Monoclinic Na4GaICl4 from first principles

Na4GaICl4 was built from Na4GaI5 (C2/m) by replacing 80% of the I by Cl in an ordered pattern.

Our DFT code relaxed the cell in r2SCAN, with our DFT code's soft PAW datasets, plane waves to 500 eV, Gaussian smearing of 0.02 eV. That geometry also served for the hybrid HSE06 (our DFT code). A copy was also relaxed with PBEsol (our DFT code).

Computing times, on virtual CPUs of a shared AMD EPYC server
Method | k-points | One run
r2SCAN (our DFT code) | 5×5×5 | 78 s on 1 CPU
PBEsol (our DFT code) | 5×5×5 | 49 s on 1 CPU
r2SCAN+rVV10 (our DFT code) | 5×5×5 | 44 s on 6 CPUs
DD-r2SCANH (VASP) | 3×3×3 | not given
HSE06 (our DFT code) | 3×3×3 | 70 s on 1 CPU
One run is the wall time to compute the 10-atom cell from scratch, at fixed geometry with those k-points, plus any analysis of its bands, orbitals and charges, which differs between methods. One run of DD-r2SCANH (VASP) leaves out the run for its permittivity.

Spin-orbit coupling is left out of the properties listed below, though the crystal holds I. The formation energy's elemental references include the I2 molecule.

The crystal is monoclinic (C2/m). Its primitive cell in POSCAR format:
Na4GaICl4
1.0
0 -4.1502 0
-6.9233 2.0751 -0.0135
-1.8977 2.0751 -8.8916
Na Ga I Cl
4 1 1 4
Direct
0.7904 0.3945 0.1864
0.2096 0.6055 0.8136
0.609 0.8329 0.385
0.391 0.1671 0.615
0 0 0
0 0.5 0.5
0.7957 0.8941 0.6972
0.2043 0.1059 0.3028
0.608 0.3169 0.899
0.392 0.6831 0.101

Method | Band gap (eV) | Formation energy (eV/atom) | Volume per atom (Å³) | Mean static permittivity
r2SCAN | 4.02 | −1.688 | 25.54 | 17.4
HSE06 | 4.59 | n/a | n/a | n/a
PBEsol | 3.51 | −1.502 | 25.02 | 14.2

The hybrid DD-r2SCANH in the program VASP disagrees on the band gap, giving 6.09 eV. Local-orbital rev-vdW-DF2 in the program CP2K has no result, as its relaxation didn't settle in 14 steps.

At 0 K, r2SCAN finds no imaginary vibration at the zone centre, though the machine-learned potential PET-MAD-S 1.6 finds a vibration that is very soft or unstable. Its r2SCAN energy of mixing from Na4GaI5 and Na4GaCl5 in the C2/m structure is +27 meV/atom.